Crystal record: Y2ZnCo3 (R-3m)

This crystal was derived from Y2IrNi3 (R-3m) by replacing Ir by Zn, then replacing Ni by Co.

We optimised the atoms and lattice with plane-wave PBEsol in our DFT code, keeping the symmetry. For comparison we relaxed it with the machine-learned potential PET-OMat-S, r2SCAN (our DFT code) and MS1 (VASP).

Computing times, on virtual CPUs of a shared AMD EPYC server
Method | k-points | One run
PBEsol (our DFT code) | 8×8×8 | 41 s on 1 CPU
r2SCAN (our DFT code) | 8×8×8 | 44 s on 1 CPU
MS1 (VASP) | 8×8×8 | not given
PET-OMat-S | n/a | under 1 s on 1 CPU
PBEsol+DMFT (w2dynamics) | 10×10×10 | not given
One run is the wall time to compute the 6-atom cell from scratch, at fixed geometry with those k-points, plus any analysis of its bands, orbitals and charges, which differs between methods. DMFT's k-points and times are for primitive cells, which can have fewer atoms, and one run covers its bands and all the iterations of its loop.

MS1 is a meta-GGA “made simple”, with one fitted parameter. The density of states is a broadened average over interpolated bands, and can be 20% or more from the value at the Fermi level itself. Bulk Y2ZnCo3 was computed with parallel spins. At its relaxed geometry under PBEsol, one antiparallel start ends within 15 meV per magnetic atom, so the true order is left open.

The crystal is trigonal (R-3m). Its primitive cell in POSCAR format:
Y2ZnCo3
1.0
2.5514 1.473 4.0415
-2.5514 1.473 4.0415
0 -2.9461 4.0415
Co Y Zn
3 2 1
Direct
0 0 0.5
0.5 0 0
0 0.5 0
0.3764 0.3764 0.3764
0.6236 0.6236 0.6236
0 0 0

Property | PBEsol | PET-OMat-S | r2SCAN | MS1
Formation energy (eV/atom) | −0.198 | −0.197 | n/a | n/a
Spin moment per atom (μB) | 0.25 | n/a | 0.63 | 0.62
Volume per atom (Å³) | 15.19 | 15.99 | n/a | n/a
Bulk modulus (GPa) | 114 | 93 | n/a | n/a
Density of states at E_F (states/eV per atom) | 1.22 | n/a | 0.62 | 0.71
Shear modulus (GPa) | 34 | 27 | n/a | n/a

It has no band gap in PBEsol, and the states at the Fermi level are mainly Co d. The hybrid HSE06 in our DFT code has no result, as it relaxes the crystal to another structure. The hybrid HISS in our DFT code has no result, as it relaxes the crystal to another structure. Dynamical mean-field theory (PBEsol+DMFT in w2dynamics; U = 7.3 eV and J = 0.88 eV on Co d) describes the paramagnet at 600 K. Such results depend on U and J. The paramagnet is a Fermi liquid. It has a mass enhancement of 1.6 and no large unscreened d moment.

At 0 K, PBEsol finds no imaginary vibration at the zone centre.